Relaxed structures: PtPdGeSi

Films of PtPdGeSi with (100) faces were cut to different thicknesses. Each has the bulk's composition, and bare surfaces. Indices refer to the conventional cell of the ordered crystal (Pmn21). The in-plane lattice was held at the bulk's, and all atoms relaxed.

PtPdGeSi (Pmn21), relaxed in PBEsol (GPAW):
{"group": "Pmn2_1", "cell": {"a": 3.579, "b": 5.686, "c": 6.058}, "sites": [["Ge", "2a", 0, 0.4355, 0.083], ["Pd", "2a", 0, 0.7603, 0.8098], ["Pt", "2a", 0, 0.2392, 0.691], ["Si", "2a", 0, 0.9303, 0.4161]]}

The (100) surface of PtPdGeSi (Pmn21), 3.6 Å film, relaxed in PBEsol (GPAW):
8
Lattice="5.685 0 0 0 6.0574 0 0 0 14.7837" pbc="T T F"
Ge 2.843 3.029 5.945
Si 0 0 6.218
Pd 1.442 1.514 7.392
Pt 4.271 1.514 7.392
Pt 1.414 4.543 7.392
Pd 4.243 4.543 7.392
Si 0 3.029 8.566
Ge 2.842 0 8.839

The (100) surface of PtPdGeSi (Pmn21), 5.4 Å film, relaxed in PBEsol (GPAW):
12
Lattice="5.685 0 0 0 6.0574 0 0 0 16.5674" pbc="T T F"
Ge 2.448 2.619 6.487
Si 5.304 0.362 6.63
Pd 4.339 4.22 6.634
Pt 1.418 4.876 6.691
Pd 1.368 1.234 8.284
Pt 4.291 1.856 8.284
Si 0.336 3.506 8.284
Ge 3.176 5.593 8.284
Si 5.304 0.362 9.938
Pd 4.339 4.22 9.933
Pt 1.418 4.876 9.876
Ge 2.448 2.619 10.08

The (100) surface of PtPdGeSi (Pmn21), 7.1 Å film, relaxed in PBEsol (GPAW):
16
Lattice="5.685 0 0 0 6.0574 0 0 0 18.351" pbc="T T F"
Ge 2.406 2.589 6.429
Si 5.286 0.355 6.618
Pd 4.319 4.229 6.663
Pt 1.414 4.879 6.693
Pt 4.298 1.857 8.199
Pd 1.349 1.207 8.313
Si 0.368 3.523 8.284
Ge 3.149 5.59 8.311
Ge 2.536 2.562 10.04
Pd 4.336 4.236 10.038
Si 5.317 0.495 10.067
Pt 1.387 4.886 10.152
Pd 1.366 1.2 11.688
Pt 4.271 1.851 11.658
Si 0.399 3.384 11.733
Ge 3.279 5.617 11.922
